Relaxed structures: GeFe2O4

In GeFe2O4, one Ge atom in 4 was replaced by Cu, Ga or Ag. All runs used one cell of 28 atoms, in which the atoms and the lattice relaxed.

Cu substituting for Ge in GeFe2O4 (Fd-3m), 1 in 4, spin-polarized, relaxed in PBE:
{"group": "C2", "cell": {"a": 8.471, "b": 8.471, "c": 8.477, "beta": 90.04}, "sites": [["Cu", "2b", 0, 0.0001, 0.5], ["Fe", "4c", 0.1219, 0.1224, 0.8746], ["Fe", "4c", 0.1235, 0.877, 0.1272], ["Fe", "4c", 0.1273, 0.372, 0.6244], ["Fe", "4c", 0.1299, 0.6294, 0.373], ["Ge", "2a", 0, 0.4996, 0], ["Ge", "4c", 0.2489, 0.75, 0.7471], ["O", "4c", 0.1229, 0.3766, 0.8785], ["O", "4c", 0.1232, 0.6227, 0.1213], ["O", "4c", 0.1242, 0.6257, 0.6257], ["O", "4c", 0.1264, 0.3748, 0.3735], ["O", "4c", 0.1273, 0.8719, 0.8755], ["O", "4c", 0.1292, 0.1282, 0.1249], ["O", "4c", 0.1333, 0.135, 0.64], ["O", "4c", 0.135, 0.8669, 0.3608]]}

Ga substituting for Ge in GeFe2O4 (Fd-3m), 1 in 4, spin-polarized, relaxed in PBE:
{"group": "P-4m2", "cell": {"a": 5.981, "c": 8.456}, "sites": [["Fe", "4j", 0, 0.2518, 0.8726], ["Fe", "4k", 0.2474, 0.5, 0.6244], ["Ga", "1d", 0, 0, 0.5], ["Ge", "1b", 0.5, 0.5, 0], ["Ge", "2g", 0, 0.5, 0.2492], ["O", "4j", 0, 0.2537, 0.1252], ["O", "4j", 0, 0.2562, 0.6289], ["O", "4k", 0.2472, 0.5, 0.3722], ["O", "4k", 0.2541, 0.5, 0.8774]]}

Ag substituting for Ge in GeFe2O4 (Fd-3m), 1 in 4, spin-polarized, relaxed in PBE:
28
Lattice="-4.2705 -4.2705 -0.0025 -4.2727 4.2727 0 -0.0025 -0.0025 -8.596" pbc="T T T"
Ge -0.013 -0.008 -8.556
O -3.368 -0.922 -7.795
O -5.2 0.91 -7.795
Fe -5.339 -1.061 -7.56
Fe -3.23 1.048 -7.568
O -1.069 1.051 -7.513
O -3.227 3.208 -7.513
Ag -2.137 -2.132 -6.447
O -5.334 -1.056 -5.378
O -3.219 1.059 -5.381
Fe -5.327 -3.215 -5.325
Fe -7.493 -1.049 -5.325
O -3.359 -3.354 -5.097
O -0.921 -0.916 -5.096
Ge -4.275 0.003 -4.336
Fe -3.188 -3.183 -3.16
Fe -1.091 -1.086 -3.164
O -3.244 -1.03 -3.229
O -5.308 1.034 -3.229
O -1.101 1.094 -3.169
O -3.184 3.177 -3.169
Ge -2.143 2.134 -2.147
O -3.247 -3.242 -1.067
O -5.373 -1.095 -1.126
Fe -3.198 -1.088 -1.133
O -1.043 -1.038 -1.067
Fe -5.366 1.08 -1.133
O -3.185 1.093 -1.123
